Relaxed structures: Sc2C3N6

One point defect at a time was put into Sc2C3N6: N vacancy (site 2 of 3); Sc vacancy; O interstitial. The perfect cell has 33 atoms. Its lattice was held, and the atoms relaxed.

Sc2C3N6 (C2/m), relaxed in r2SCAN+rVV10:
{"group": "C2/m", "cell": {"a": 13.56, "b": 3.485, "c": 5.06, "beta": 95.57}, "sites": [["C", "2a", 0, 0, 0], ["C", "4i", 0.1714, 0.5, 0.0935], ["N", "4i", 0.0134, 0, 0.2423], ["N", "4i", 0.1551, 0.5, 0.8555], ["N", "4i", 0.1914, 0.5, 0.3379], ["Sc", "4i", 0.1331, 0, 0.5655]]}

A neutral N vacancy (site 2 of 3) in Sc2C3N6 (C2/m), 33-atom cell, relaxed in r2SCAN:
32
Lattice="-0.5297 -3.5076 5.0339 -6.8113 1.7538 -0.0212 0.5297 -7.0151 -5.0339" pbc="T T T"
N -6.254 -5.185 -3.842
N -3.832 -7.045 -3.327
Sc -1.449 -6.945 -2.868
Sc -4.773 -5.253 -2.188
Sc -4.784 -1.759 -2.172
N -2.37 -5.244 -1.722
N -2.394 -1.768 -1.598
N -0.045 -7.038 -1.231
N -0.023 -3.507 -1.212
C -2.309 -8.762 -0.752
N -4.612 -7.009 -0.754
N -4.605 -3.519 -0.695
N -4.641 0.003 -0.724
C -2.257 -5.255 -0.487
C -2.27 -1.761 -0.362
C -0.014 -10.479 -0.006
C -0.015 -7.046 -0.007
C -6.806 -1.765 -0.013
N -2.234 -8.824 0.422
C -4.52 -7.009 0.448
C -4.51 -3.492 0.505
C -4.531 -0.022 0.476
N -2.208 -5.26 0.719
N -2.195 -1.755 0.847
N -6.808 -5.317 1.192
N -6.783 -1.781 1.209
N -4.36 -7.023 1.677
N -4.368 -3.468 1.744
Sc -2.022 -6.962 2.215
Sc -2.017 -3.596 2.176
Sc -5.403 -1.755 2.863
N -0.604 -3.473 3.809

A neutral N vacancy (site 2 of 3) in Sc2C3N6 (C2/m), 33-atom cell, relaxed in PBEsol:
32
Lattice="-0.5032 -3.4807 5.0323 -6.7212 1.7404 -0.0476 0.5032 -6.9614 -5.0323" pbc="T T T"
N -6.176 -5.145 -3.858
N -3.785 -6.988 -3.336
Sc -1.448 -6.894 -2.872
Sc -4.718 -5.212 -2.206
Sc -4.729 -1.746 -2.19
N -2.36 -5.202 -1.739
N -2.381 -1.754 -1.623
N -0.065 -6.986 -1.236
N -0.043 -3.479 -1.213
C -2.284 -8.705 -0.773
N -4.555 -6.956 -0.775
N -4.555 -3.493 -0.715
N -4.586 0.001 -0.745
C -2.231 -5.211 -0.497
C -2.245 -1.746 -0.381
C -0.011 -10.4 -0.003
C -0.015 -6.993 -0.007
C -6.716 -1.749 -0.035
N -2.201 -8.76 0.411
C -4.457 -6.954 0.433
C -4.448 -3.466 0.49
C -4.469 -0.022 0.46
N -2.167 -5.215 0.714
N -2.158 -1.741 0.833
N -6.703 -5.278 1.172
N -6.673 -1.764 1.193
N -4.288 -6.97 1.667
N -4.296 -3.443 1.734
Sc -1.988 -6.909 2.205
Sc -1.983 -3.559 2.176
Sc -5.307 -1.743 2.846
N -0.59 -3.449 3.804

A neutral N vacancy (site 2 of 3) in Sc2C3N6 (C2/m), 33-atom cell, relaxed in r2SCAN+rVV10:
32
Lattice="-0.5169 -3.4853 5.0331 -6.78 1.7427 -0.0352 0.5169 -6.9706 -5.0331" pbc="T T T"
N -6.231 -5.154 -3.853
N -3.819 -7 -3.333
Sc -1.452 -6.908 -2.866
Sc -4.756 -5.22 -2.197
Sc -4.765 -1.748 -2.181
N -2.369 -5.211 -1.729
N -2.391 -1.758 -1.609
N -0.05 -6.992 -1.231
N -0.03 -3.486 -1.212
C -2.295 -8.7 -0.764
N -4.591 -6.966 -0.761
N -4.585 -3.498 -0.7
N -4.618 0.005 -0.73
C -2.249 -5.221 -0.493
C -2.263 -1.751 -0.373
C -0.015 -10.414 -0.004
C -0.012 -7 -0.007
C -6.776 -1.753 -0.026
N -2.223 -8.758 0.412
C -4.498 -6.965 0.441
C -4.488 -3.471 0.499
C -4.508 -0.02 0.469
N -2.196 -5.226 0.712
N -2.184 -1.745 0.836
N -6.767 -5.284 1.179
N -6.746 -1.768 1.196
N -4.334 -6.98 1.669
N -4.343 -3.446 1.738
Sc -2.007 -6.923 2.206
Sc -2.004 -3.568 2.176
Sc -5.372 -1.744 2.852
N -0.599 -3.452 3.809

A neutral Sc vacancy in Sc2C3N6 (C2/m), 33-atom cell, spin-polarized, relaxed in r2SCAN:
32
Lattice="-0.5297 -3.5076 5.0339 -6.8113 1.7538 -0.0212 0.5297 -7.0151 -5.0339" pbc="T T T"
N -6.274 -5.252 -3.797
N -3.716 -6.713 -3.461
Sc -1.555 -3.532 -2.864
Sc -1.552 -7.013 -2.821
Sc -4.738 -5.242 -2.183
N -2.341 -1.811 -1.653
N -2.356 -5.227 -1.648
N -0.006 -3.519 -1.271
N -0.06 -6.987 -1.223
N -4.671 -3.457 -0.812
N -4.648 -0.248 -0.758
N -4.582 -6.798 -0.727
C -2.266 -8.787 -0.428
C -2.232 -5.27 -0.422
C -2.289 -1.76 -0.423
C -0.02 -7.046 -0.009
C -0.074 -3.46 -0.041
C -0.066 -0.016 0.021
C -4.49 -6.929 0.448
C -4.511 -3.569 0.389
C -4.48 0.008 0.395
N -2.213 -8.797 0.785
N -2.129 -5.311 0.774
N -2.244 -1.717 0.778
N -6.807 -5.347 1.189
N -0.147 -3.383 1.157
N -4.291 -3.719 1.579
N -4.362 -7.042 1.692
Sc -2.115 -3.522 2.174
Sc -5.278 -5.278 2.773
N -2.796 -1.766 3.389
N -0.754 -3.55 3.87

A neutral Sc vacancy in Sc2C3N6 (C2/m), 33-atom cell, spin-polarized, relaxed in PBEsol:
32
Lattice="-0.5032 -3.4807 5.0323 -6.7212 1.7404 -0.0476 0.5032 -6.9614 -5.0323" pbc="T T T"
N -6.208 -5.212 -3.811
N -3.686 -6.676 -3.47
Sc -1.544 -6.956 -2.848
Sc -1.523 -3.494 -2.848
Sc -4.708 -5.218 -2.235
N -2.341 -5.178 -1.654
N -2.34 -1.797 -1.668
N -0.005 -3.503 -1.282
N -0.088 -6.924 -1.231
N -4.541 -6.732 -0.751
N -4.614 -3.447 -0.842
N -4.577 -0.243 -0.79
C -2.237 -8.701 -0.434
C -2.22 -5.227 -0.423
C -2.266 -1.749 -0.431
C -0.023 -6.972 -0.012
C -0.061 -3.456 -0.042
C -0.069 -0.019 0.026
C -4.434 -6.872 0.429
C -4.442 -3.551 0.364
C -4.419 0.002 0.375
N -2.171 -8.702 0.784
N -2.113 -5.272 0.78
N -2.204 -1.71 0.775
N -6.699 -5.274 1.165
N -0.123 -3.405 1.163
N -4.21 -3.698 1.557
N -4.298 -6.994 1.676
Sc -2.036 -3.491 2.185
Sc -5.198 -5.234 2.771
N -2.743 -1.739 3.374
N -0.738 -3.526 3.869

A neutral Sc vacancy in Sc2C3N6 (C2/m), 33-atom cell, spin-polarized, relaxed in r2SCAN+rVV10:
32
Lattice="-0.5169 -3.4853 5.0331 -6.78 1.7427 -0.0352 0.5169 -6.9706 -5.0331" pbc="T T T"
N -6.247 -5.217 -3.81
N -3.712 -6.688 -3.466
Sc -1.552 -3.51 -2.866
Sc -1.553 -6.972 -2.825
Sc -4.725 -5.217 -2.191
N -2.361 -5.197 -1.656
N -2.336 -1.794 -1.663
N -0.014 -3.497 -1.265
N -0.068 -6.947 -1.222
N -4.653 -3.434 -0.82
N -4.629 -0.226 -0.775
N -4.568 -6.777 -0.737
C -2.265 -8.734 -0.435
C -2.228 -5.235 -0.431
C -2.278 -1.748 -0.432
C -0.021 -7.003 -0.007
C -0.063 -3.436 -0.033
C -0.057 -0.013 0.021
C -4.471 -6.895 0.44
C -4.492 -3.538 0.382
C -4.463 0.009 0.383
N -2.205 -8.742 0.777
N -2.118 -5.272 0.765
N -2.226 -1.71 0.769
N -6.893 -1.614 1.132
N -6.77 -5.311 1.177
N -4.27 -3.679 1.573
N -4.339 -6.997 1.685
Sc -2.087 -3.498 2.171
Sc -5.249 -5.237 2.762
N -2.789 -1.759 3.38
N -0.731 -3.526 3.867

A neutral O interstitial in Sc2C3N6 (C2/m), 33-atom cell, relaxed in r2SCAN:
34
Lattice="-0.5297 -3.5076 5.0339 -6.8113 1.7538 -0.0212 0.5297 -7.0151 -5.0339" pbc="T T T"
N -6.241 -5.204 -3.779
N -3.879 -7 -3.377
Sc -1.501 -6.984 -2.871
Sc -4.774 -5.207 -2.231
N -2.396 -5.198 -1.782
N -0.054 -6.956 -1.228
N -0.089 -3.526 -1.224
N -4.572 -6.936 -0.776
N -4.608 -3.424 -0.802
N -4.662 -0.003 -0.771
C -2.297 -5.221 -0.552
C -2.332 -8.746 -0.51
C -2.232 -1.723 -0.486
C 0 -7.076 -0.015
C -0.043 -3.628 -0.049
C -0.01 -10.308 0.056
C -4.483 -6.946 0.42
C -4.467 -3.461 0.396
C -4.552 0.005 0.432
N -2.215 -5.237 0.646
N -2.242 -8.756 0.689
N -2.131 -1.73 0.711
N -6.756 -5.437 1.177
N -6.77 -1.772 1.202
N -4.295 -3.495 1.621
N -4.338 -6.958 1.652
O -6.914 -2.933 2.008
Sc -2.06 -6.962 2.067
Sc -2.009 -3.503 2.211
Sc -5.239 -5.194 2.748
Sc -5.305 -1.745 2.866
N -2.902 -5.231 3.314
N -3.001 -1.723 3.294
N -0.607 -3.132 3.897

A neutral O interstitial in Sc2C3N6 (C2/m), 33-atom cell, relaxed in PBEsol:
34
Lattice="-0.5032 -3.4807 5.0323 -6.7212 1.7404 -0.0476 0.5032 -6.9614 -5.0323" pbc="T T T"
N -6.157 -5.155 -3.81
N -3.837 -6.947 -3.377
Sc -1.492 -6.927 -2.882
Sc -4.716 -5.163 -2.251
N -2.373 -5.152 -1.804
N -0.066 -6.91 -1.245
N -0.103 -3.501 -1.229
N -4.514 -6.878 -0.79
N -4.554 -3.401 -0.816
N -4.613 0.001 -0.784
C -2.272 -5.176 -0.568
C -2.305 -8.674 -0.523
C -2.204 -1.707 -0.498
C -6.718 -5.292 -0.074
C -0.007 -10.216 0.046
C -0.053 -3.64 -0.049
C -4.418 -6.888 0.412
C -4.404 -3.433 0.387
C -4.493 0.008 0.423
N -2.176 -5.188 0.637
N -2.206 -8.684 0.681
N -2.085 -1.717 0.705
N -6.645 -5.401 1.145
N -6.662 -1.816 1.18
N -4.265 -6.899 1.65
N -4.228 -3.461 1.619
O -6.831 -2.939 2.004
Sc -2.014 -6.893 2.061
Sc -1.982 -3.464 2.2
Sc -5.166 -5.15 2.735
Sc -5.226 -1.724 2.849
N -2.866 -5.187 3.296
N -2.957 -1.704 3.274
N -0.592 -3.095 3.878

A neutral O interstitial in Sc2C3N6 (C2/m), 33-atom cell, relaxed in r2SCAN+rVV10:
34
Lattice="-0.5169 -3.4853 5.0331 -6.78 1.7427 -0.0352 0.5169 -6.9706 -5.0331" pbc="T T T"
N -6.214 -5.175 -3.797
N -3.866 -6.957 -3.379
Sc -1.499 -6.939 -2.876
Sc -4.756 -5.172 -2.241
N -2.388 -5.162 -1.791
N -0.058 -6.911 -1.232
N -0.092 -3.499 -1.224
N -4.548 -6.891 -0.78
N -4.59 -3.403 -0.806
N -4.645 -0.001 -0.774
C -2.288 -5.185 -0.56
C -2.324 -8.69 -0.517
C -2.225 -1.71 -0.493
C 0.001 -7.038 -0.019
C -0.043 -3.609 -0.049
C -0.008 -10.243 0.052
C -4.459 -6.901 0.416
C -4.446 -3.437 0.392
C -4.531 0.006 0.428
N -2.203 -5.198 0.638
N -2.233 -8.701 0.681
N -2.119 -1.719 0.703
N -6.719 -5.416 1.159
N -6.731 -1.771 1.189
N -4.313 -6.913 1.648
N -4.272 -3.468 1.617
O -6.884 -2.931 1.997
Sc -2.04 -6.911 2.062
Sc -1.997 -3.476 2.205
Sc -5.217 -5.158 2.74
Sc -5.276 -1.731 2.857
N -2.888 -5.196 3.306
N -2.981 -1.71 3.286
N -0.596 -3.108 3.891
